Relaxed structures: Mg3N2

In Mg3N2, every Mg atom was replaced by Be, Ca, Zn or Cd. Each began in the structure of Mg3N2, and the atoms and the lattice relaxed within its symmetry.

Mg3N2 (P63/mmc), relaxed in r2SCAN+D3(BJ) (our DFT code):
{"group": "P6_3/mmc", "cell": {"a": 3.442, "c": 12.008}, "sites": [["Mg", "2b", 0, 0, 0.25], ["Mg", "4f", "1/3", "2/3", 0.0793], ["N", "2a", 0, 0, 0], ["N", "2c", "1/3", "2/3", 0.25]]}

Be3N2 (P63/mmc), relaxed in PBEsol+D3(BJ) (GPAW):
{"group": "P6_3/mmc", "cell": {"a": 2.834, "c": 9.685}, "sites": [["Be", "2b", 0, 0, 0.25], ["Be", "4f", "1/3", "2/3", 0.0781], ["N", "2a", 0, 0, 0], ["N", "2c", "1/3", "2/3", 0.25]]}

Ca3N2 (P63/mmc), relaxed in r2SCAN (our DFT code):
{"group": "P6_3/mmc", "cell": {"a": 3.984, "c": 13.787}, "sites": [["Ca", "2b", 0, 0, 0.25], ["Ca", "4f", "1/3", "2/3", 0.0788], ["N", "2a", 0, 0, 0], ["N", "2c", "1/3", "2/3", 0.25]]}

Ca3N2 (P63/mmc), relaxed in PBEsol (our DFT code):
{"group": "P6_3/mmc", "cell": {"a": 3.951, "c": 13.747}, "sites": [["Ca", "2b", 0, 0, 0.25], ["Ca", "4f", "1/3", "2/3", 0.079], ["N", "2a", 0, 0, 0], ["N", "2c", "1/3", "2/3", 0.25]]}

Zn3N2 (P63/mmc), relaxed in r2SCAN (our DFT code):
{"group": "P6_3/mmc", "cell": {"a": 3.366, "c": 11.861}, "sites": [["N", "2a", 0, 0, 0], ["N", "2c", "1/3", "2/3", 0.25], ["Zn", "2b", 0, 0, 0.25], ["Zn", "4f", "1/3", "2/3", 0.079]]}

Zn3N2 (P63/mmc), relaxed in PBEsol (our DFT code):
{"group": "P6_3/mmc", "cell": {"a": 3.356, "c": 11.815}, "sites": [["N", "2a", 0, 0, 0], ["N", "2c", "1/3", "2/3", 0.25], ["Zn", "2b", 0, 0, 0.25], ["Zn", "4f", "1/3", "2/3", 0.079]]}

Cd3N2 (P63/mmc), relaxed in PBEsol (our DFT code):
{"group": "P6_3/mmc", "cell": {"a": 3.732, "c": 13.276}, "sites": [["Cd", "2b", 0, 0, 0.25], ["Cd", "4f", "1/3", "2/3", 0.079], ["N", "2a", 0, 0, 0], ["N", "2c", "1/3", "2/3", 0.25]]}

Cd3N2 (P63/mmc), relaxed in PBEsol+D3(BJ) (GPAW):
{"group": "P6_3/mmc", "cell": {"a": 3.699, "c": 13.107}, "sites": [["Cd", "2b", 0, 0, 0.25], ["Cd", "4f", "1/3", "2/3", 0.0789], ["N", "2a", 0, 0, 0], ["N", "2c", "1/3", "2/3", 0.25]]}

Cd3N2 (P63/mmc), relaxed in r2SCAN+D3(BJ) (our DFT code):
{"group": "P6_3/mmc", "cell": {"a": 3.741, "c": 13.283}, "sites": [["Cd", "2b", 0, 0, 0.25], ["Cd", "4f", "1/3", "2/3", 0.079], ["N", "2a", 0, 0, 0], ["N", "2c", "1/3", "2/3", 0.25]]}
